TaNbW2Mo4 (P2/m)

TaNbW2Mo4 was built from TaNb3Mo4 (P2/m; itself made from NbMo by substitution) by replacing 66.7% of the Nb by W in an ordered pattern.

The DFT code relaxed the cell in r2SCAN, with the DFT code's soft PAW datasets, plane waves to 500 eV, Gaussian smearing of 0.1 eV. A copy was also relaxed with the hybrid HSE06 and the machine-learned potential PET-OMat-S.

Computing times, on virtual CPUs of a shared Intel Xeon server
Method | k-points | One run
r2SCAN | 15×5×8 | 1.7 min on 2 CPUs
HSE06 | 12×4×7 | 83 s on 8 CPUs
PET-OMat-S | n/a | under 1 s on 1 CPU
One run is the wall time to compute the 8-atom cell from scratch, at fixed geometry with those k-points, plus any analysis of its bands, orbitals and charges, which differs between methods.

HSE06 tends to make a metal's bands too wide and its moments too large, so a GGA is often nearer to measurement. The density of states is a broadened average over interpolated bands, and can be 20% or more from the value at the Fermi level itself.

data_TaNbW2Mo4
_symmetry_space_group_name_H-M 'P2/m'
_symmetry_Int_Tables_number 10
_cell_length_a 2.767
_cell_length_b 8.982
_cell_length_c 5.295
_cell_angle_alpha 90
_cell_angle_beta 99.85
_cell_angle_gamma 90
loop_
_atom_site_label
_atom_site_fract_x
_atom_site_fract_y
_atom_site_fract_z
Nb1 0.5 0 0
W1 0.5 0.5 0
W2 0 0 0.5
Mo1 0.2524 0.2501 0.2506
Ta1 0 0.5 0.5

Property | r2SCAN | HSE06 | PET-OMat-S
Formation energy (eV/atom) | −0.081 | −0.081 | −0.071
Volume per atom (Å³) | 16.20 | 16.03 | 16.42
Bulk modulus (GPa) | 263 | n/a | 246
Density of states within 0.4 eV of E_F (states/eV per atom) | 0.44 | 0.37 | n/a
Shear modulus (GPa) | 117 | n/a | 97
Debye temperature from elasticity (K) | 393 | n/a | 360

It has no band gap in r2SCAN. It has none in HSE06 either.

At 0 K, PBEsol in a DFT program finds no imaginary vibration at the zone centre.